Relaxed structures: Li2NbBiO6

In Li2NbBiO6, every Bi atom was replaced by P, As or Sb. Each began in the structure of Li2NbBiO6, and the atoms and the lattice relaxed within its symmetry.

Li2NbBiO6 (R-3), relaxed in HSE06 (our DFT code):
{"group": "R-3", "cell": {"a": 5.19, "c": 14.181}, "sites": [["Bi", "3a", 0, 0, 0], ["Li", "6c", 0, 0, 0.2175], ["Nb", "3b", 0, 0, 0.5], ["O", "18f", 0.0021, 0.3699, 0.2444]]}

Li2NbBiO6 (R-3), relaxed in r2SCAN (our DFT code):
{"group": "R-3", "cell": {"a": 5.208, "c": 14.268}, "sites": [["Bi", "3a", 0, 0, 0], ["Li", "6c", 0, 0, 0.2159], ["Nb", "3b", 0, 0, 0.5], ["O", "18f", 0.0022, 0.6349, 0.244]]}

Li2NbBiO6 (R-3), relaxed in optPBE-vdW (VASP):
{"group": "R-3", "cell": {"a": 5.273, "c": 14.467}, "sites": [["Bi", "3a", 0, 0, 0], ["Li", "6c", 0, 0, 0.2173], ["Nb", "3b", 0, 0, 0.5], ["O", "18f", 0.0051, 0.6391, 0.2434]]}

Li2NbBiO6 (R-3), relaxed in r2SCAN+D3(BJ)-ATM (our DFT code):
{"group": "R-3", "cell": {"a": 5.193, "c": 14.238}, "sites": [["Bi", "3a", 0, 0, 0], ["Li", "6c", 0, 0, 0.2155], ["Nb", "3b", 0, 0, 0.5], ["O", "18f", 0.0021, 0.6361, 0.2441]]}

Li2NbBiO6 (R-3), relaxed in r2SCANh (VASP):
{"group": "R-3", "cell": {"a": 5.186, "c": 14.235}, "sites": [["Bi", "3a", 0, 0, 0], ["Li", "6c", 0, 0, 0.2135], ["Nb", "3b", 0, 0, 0.5], ["O", "18f", 0.0015, 0.6338, 0.2439]]}

Li2NbPO6 (R-3), relaxed in PBEsol (our DFT code):
{"group": "R-3", "cell": {"a": 4.954, "c": 12.523}, "sites": [["Li", "6c", 0, 0, 0.2323], ["Nb", "3b", 0, 0, 0.5], ["O", "18f", 0.0305, 0.4154, 0.7458], ["P", "3a", 0, 0, 0]]}

Li2NbPO6 (R-3), relaxed in r2SCAN (our DFT code):
{"group": "R-3", "cell": {"a": 4.952, "c": 12.522}, "sites": [["Li", "6c", 0, 0, 0.2315], ["Nb", "3b", 0, 0, 0.5], ["O", "18f", 0.0312, 0.4149, 0.7457], ["P", "3a", 0, 0, 0]]}

Li2NbPO6 (R-3), relaxed in optPBE-vdW (VASP):
{"group": "R-3", "cell": {"a": 4.988, "c": 12.664}, "sites": [["Li", "6c", 0, 0, 0.2359], ["Nb", "3b", 0, 0, 0.5], ["O", "18f", 0.0301, 0.4126, 0.7456], ["P", "3a", 0, 0, 0]]}

Li2NbPO6 (R-3), relaxed in r2SCAN+D3(BJ)-ATM (our DFT code):
{"group": "R-3", "cell": {"a": 4.939, "c": 12.495}, "sites": [["Li", "6c", 0, 0, 0.2308], ["Nb", "3b", 0, 0, 0.5], ["O", "18f", 0.0314, 0.6178, 0.7457], ["P", "3a", 0, 0, 0]]}

Li2NbPO6 (R-3), relaxed in r2SCANh (VASP):
{"group": "R-3", "cell": {"a": 4.936, "c": 12.45}, "sites": [["Li", "6c", 0, 0, 0.2252], ["Nb", "3b", 0, 0, 0.5], ["O", "18f", 0.032, 0.6163, 0.746], ["P", "3a", 0, 0, 0]]}

Li2NbAsO6 (R-3), relaxed in HSE06 (our DFT code):
{"group": "R-3", "cell": {"a": 5.03, "c": 12.953}, "sites": [["As", "3a", 0, 0, 0], ["Li", "6c", 0, 0, 0.2283], ["Nb", "3b", 0, 0, 0.5], ["O", "18f", 0.0193, 0.3994, 0.7488]]}

Li2NbAsO6 (R-3), relaxed in PBEsol (our DFT code):
{"group": "R-3", "cell": {"a": 5.051, "c": 13.01}, "sites": [["As", "3a", 0, 0, 0], ["Li", "6c", 0, 0, 0.227], ["Nb", "3b", 0, 0, 0.5], ["O", "18f", 0.019, 0.622, 0.7492]]}

Li2NbAsO6 (R-3), relaxed in r2SCAN (our DFT code):
{"group": "R-3", "cell": {"a": 5.046, "c": 12.994}, "sites": [["As", "3a", 0, 0, 0], ["Li", "6c", 0, 0, 0.2273], ["Nb", "3b", 0, 0, 0.5], ["O", "18f", 0.02, 0.3975, 0.7489]]}

Li2NbAsO6 (R-3), relaxed in optPBE-vdW (VASP):
{"group": "R-3", "cell": {"a": 5.1, "c": 13.181}, "sites": [["As", "3a", 0, 0, 0], ["Li", "6c", 0, 0, 0.2299], ["Nb", "3b", 0, 0, 0.5], ["O", "18f", 0.0175, 0.6245, 0.7493]]}

Li2NbAsO6 (R-3), relaxed in r2SCAN+D3(BJ)-ATM (our DFT code):
{"group": "R-3", "cell": {"a": 5.033, "c": 12.967}, "sites": [["As", "3a", 0, 0, 0], ["Li", "6c", 0, 0, 0.2267], ["Nb", "3b", 0, 0, 0.5], ["O", "18f", 0.0202, 0.3962, 0.7489]]}

Li2NbAsO6 (R-3), relaxed in r2SCANh (VASP):
{"group": "R-3", "cell": {"a": 5.028, "c": 12.936}, "sites": [["As", "3a", 0, 0, 0], ["Li", "6c", 0, 0, 0.2206], ["Nb", "3b", 0, 0, 0.5], ["O", "18f", 0.0209, 0.3982, 0.7492]]}

Li2NbSbO6 (R-3), relaxed in HSE06 (our DFT code):
{"group": "R-3", "cell": {"a": 5.132, "c": 13.67}, "sites": [["Li", "6c", 0, 0, 0.2229], ["Nb", "3b", 0, 0, 0.5], ["O", "18f", 0.0059, 0.6253, 0.7525], ["Sb", "3a", 0, 0, 0]]}

Li2NbSbO6 (R-3), relaxed in r2SCAN (our DFT code):
{"group": "R-3", "cell": {"a": 5.145, "c": 13.709}, "sites": [["Li", "6c", 0, 0, 0.222], ["Nb", "3b", 0, 0, 0.5], ["O", "18f", 0.0065, 0.6276, 0.7525], ["Sb", "3a", 0, 0, 0]]}

Li2NbSbO6 (R-3), relaxed in optPBE-vdW (VASP):
{"group": "R-3", "cell": {"a": 5.197, "c": 13.863}, "sites": [["Li", "6c", 0, 0, 0.224], ["Nb", "3b", 0, 0, 0.5], ["O", "18f", 0.0047, 0.6289, 0.7527], ["Sb", "3a", 0, 0, 0]]}

Li2NbSbO6 (R-3), relaxed in r2SCAN+D3(BJ)-ATM (our DFT code):
{"group": "R-3", "cell": {"a": 5.13, "c": 13.684}, "sites": [["Li", "6c", 0, 0, 0.2214], ["Nb", "3b", 0, 0, 0.5], ["O", "18f", 0.0066, 0.6289, 0.7525], ["Sb", "3a", 0, 0, 0]]}

Li2NbSbO6 (R-3), relaxed in r2SCANh (VASP):
{"group": "R-3", "cell": {"a": 5.134, "c": 13.654}, "sites": [["Li", "6c", 0, 0, 0.2235], ["Nb", "3b", 0, 0, 0.5], ["O", "18f", 0.0061, 0.3796, 0.7524], ["Sb", "3a", 0, 0, 0]]}

Li2NbSbO6 (R-3), held on the lattice of Li2NbBiO6, relaxed in HSE06 (our DFT code):
{"group": "R-3", "cell": {"a": 5.19, "c": 14.18}, "sites": [["Li", "6c", 0, 0, 0.2181], ["Nb", "3b", 0, 0, 0.5], ["O", "18f", 0.0067, 0.6163, 0.7533], ["Sb", "3a", 0, 0, 0]]}

Li2NbSbO6 (R-3), held on the lattice of Li2NbBiO6, relaxed in PBEsol (our DFT code):
{"group": "R-3", "cell": {"a": 5.209, "c": 14.302}, "sites": [["Li", "6c", 0, 0, 0.2159], ["Nb", "3b", 0, 0, 0.5], ["O", "18f", 0.0066, 0.3889, 0.7538], ["Sb", "3a", 0, 0, 0]]}

Li2NbSbO6 (R-3), held on the lattice of Li2NbBiO6, relaxed in r2SCAN (our DFT code):
{"group": "R-3", "cell": {"a": 5.208, "c": 14.268}, "sites": [["Li", "6c", 0, 0, 0.2179], ["Nb", "3b", 0, 0, 0.5], ["O", "18f", 0.0072, 0.3891, 0.7532], ["Sb", "3a", 0, 0, 0]]}

Li2NbSbO6 (R-3), held on the lattice of Li2NbBiO6, relaxed in optPBE-vdW (VASP):
{"group": "R-3", "cell": {"a": 5.273, "c": 14.467}, "sites": [["Li", "6c", 0, 0, 0.2197], ["Nb", "3b", 0, 0, 0.5], ["O", "18f", 0.0055, 0.6197, 0.7537], ["Sb", "3a", 0, 0, 0]]}

Li2NbSbO6 (R-3), held on the lattice of Li2NbBiO6, relaxed in r2SCAN+D3(BJ)-ATM (our DFT code):
{"group": "R-3", "cell": {"a": 5.193, "c": 14.238}, "sites": [["Li", "6c", 0, 0, 0.218], ["Nb", "3b", 0, 0, 0.5], ["O", "18f", 0.0072, 0.3874, 0.7532], ["Sb", "3a", 0, 0, 0]]}

Li2NbSbO6 (R-3), held on the lattice of Li2NbBiO6, relaxed in r2SCANh (VASP):
{"group": "R-3", "cell": {"a": 5.19, "c": 14.21}, "sites": [["Li", "6c", 0, 0, 0.2167], ["Nb", "3b", 0, 0, 0.5], ["O", "18f", 0.0074, 0.6178, 0.7533], ["Sb", "3a", 0, 0, 0]]}
